Crystal record: Rb7CrP4 (Pmn21)

The starting structure is that of Rb7NbAs4 (Pmn21), with Nb replaced by Cr, and As replaced by P.

Method
VASP relaxed the atoms and the lattice in PBE, with PBE PAW potentials (P, Cr_pv, Rb_sv), a 520 eV cutoff, Gaussian smearing of 0.1 eV and 3×3×3 k-points along the computed cell's own vectors. The spins are collinear and spin–orbit coupling is left out, so no moment has an orbital part. An atom's moment is the part within a sphere round it, so the atoms' moments needn't add up to the cell's. In a test, such moments on V to Ni lay typically 0.2 to 0.4 μB from measured ordered moments. In a test, a search of spin orders like the one below ended with antiparallel spins for three in four known antiferromagnets, and with parallel ones for seven in eight ferromagnets.

Computing times, on virtual CPUs of a shared Intel Xeon server
Method | k-points | Work | Runs | Total CPU time
PBE (VASP) | 3×3×3 | 1 cell of 24 atoms, relaxed | 4 | 2.8 h
A total includes any relaxation, mostly from another method's geometry, and further runs for band edges, spin states, other properties or references, whose cells and meshes can differ.

The PBE formation energy is against the pure elements, each relaxed by the same method, and has no fitted corrections. In a test on known compounds, such values lay typically 0.05 eV per atom from measured enthalpies, and over 0.18 in one case of ten. It doesn't show whether the crystal is stable against other compounds.

Structure
The crystal is orthorhombic (Pmn21). Its 24-atom cell in JSON:
{"lattice_angstrom": [[10.5089, 0.0, 0.0], [0.0, 9.4728, 0.0], [0.0, 0.0, 8.5058]], "species": ["P", "P", "P", "P", "P", "P", "P", "P", "Cr", "Cr", "Rb", "Rb", "Rb", "Rb", "Rb", "Rb", "Rb", "Rb", "Rb", "Rb", "Rb", "Rb", "Rb", "Rb"], "fractional": [[0.0, 0.6755, 0.7281], [0.5, 0.3245, 0.2281], [0.0, 0.4344, 0.069], [0.5, 0.5656, 0.569], [0.8202, 0.7793, 0.0822], [0.6798, 0.2207, 0.5822], [0.3202, 0.2207, 0.5822], [0.1798, 0.7793, 0.0822], [0.0, 0.6642, 0.9952], [0.5, 0.3358, 0.4952], [0.0, 0.0135, 0.884], [0.2855, 0.8294, 0.7114], [0.0, 0.8655, 0.3879], [0.5, 0.9865, 0.384], [0.7131, 0.4729, 0.8707], [0.5, 0.1345, 0.8879], [0.0, 0.3335, 0.6685], [0.5, 0.6665, 0.1685], [0.7855, 0.1706, 0.2114], [0.7869, 0.5271, 0.3707], [0.2131, 0.5271, 0.3707], [0.2869, 0.4729, 0.8707], [0.7145, 0.8294, 0.7114], [0.2145, 0.1706, 0.2114]]}

Spin moments in μB, in the same order of atoms:
PBE: −0.04 −0.04 −0.05 −0.05 −0.05 −0.05 −0.05 −0.05 1.05 1.05 0.00 0.01 0.01 0.00 0.00 0.01 0.00 0.00 0.01 0.00 0.00 0.00 0.01 0.01

Results
Net spin moment of the 24-atom cell: PBE gives 2.00 μB
Formation energy: PBE gives −0.218 eV/atom
Volume: PBE gives 35.28 Å³ per atom

In PBE the state given has parallel spins, and no gap or one of under 0.1 eV. Its spins started with sizes of 3 μB on Cr. The crystal was first relaxed from a start with parallel spins, and one other pattern of signs was then tried at that geometry. The first state is the one given. The other had antiparallel spins that cancel, and lay 47 meV per atom of Cr above it. An order that wasn't tried may lie lower. The relaxation kept the symmetry of the atoms and their starting spins. Any distortions of under 0.02 Å were then averaged out.